YLuCr2O8 (Pmma)

This crystal was built from YCrO4 (I41/amd) by making a 2 + 2 superlattice of Y and Lu (001) planes.

How was it computed?
r2SCAN: meta-GGA DFT (VASP), gave the structure
PBEsol: plane-wave DFT (VASP), relaxed for itself

Computing times, on virtual CPUs of a shared Intel Xeon server
Method | k-points | One run
r2SCAN (VASP) | 5×4×4 | 12 min on 16 CPUs
PBEsol (VASP) | 5×4×4 | 5.3 min on 16 CPUs
HSE06 (VASP) | 3×3×3 | 2.5 h on 16 CPUs
One run is the wall time to compute the 24-atom cell from scratch, at fixed geometry with those k-points, plus any analysis of its bands, orbitals and charges, which differs between methods.

r2SCAN tends to overstate a metal's moments. r2SCAN often misses the gap of magnetic compounds like this one. The spins were started parallel, and another order may lie lower.

Where are the atoms?
The crystal is orthorhombic (Pmma). Its primitive cell in fractional coordinates:
a, b, c = 6.227, 7.078, 7.08 Å; α, β, γ = 90°, 90°, 90°
O 0.6745 0.8127 0
O 0.176 0.3167 0.5
O 0.5755 0.1873 0.5
O 0.074 0.6833 0
O 0.9231 0 0.6846
O 0.427 0.5 0.186
O 0.823 0.5 0.314
O 0.3269 0 0.8154
O 0.6745 0.1873 0
O 0.176 0.6833 0.5
O 0.5755 0.8127 0.5
O 0.074 0.3167 0
O 0.9231 0 0.3154
O 0.427 0.5 0.814
O 0.823 0.5 0.686
O 0.3269 0 0.1846
Cr 0.9976 0.5 0.5
Cr 0.5024 0 0
Cr 0.7476 0 0.5
Cr 0.2524 0.5 0
Lu 0.7514 0.5 0
Lu 0.4986 0.5 0.5
Y 0.2485 0 0.5
Y 0.0015 0 0

What is known of its stability?
At 0 K, the machine-learned potential SevenNet-l3i5 finds no imaginary vibration in a supercell of 48 atoms.

What does the calculation predict?
Formation energy (eV/atom): r2SCAN gives −2.793, PBEsol gives −2.681
Spin moment per atom (μB): r2SCAN gives 0.17, PBEsol gives 0.17
Volume per atom (Å³): r2SCAN gives 13.00, PBEsol gives 12.76

It has no band gap in r2SCAN, and the states at the Fermi level are mainly Cr d and O p. PBEsol+DMFT in the program w2dynamics has no result, as it moved more charge than its fixed density allows.

What has been measured?
A sample of this composition has been made, with a cell that fits I41/amd (Tezuka et al., 2002).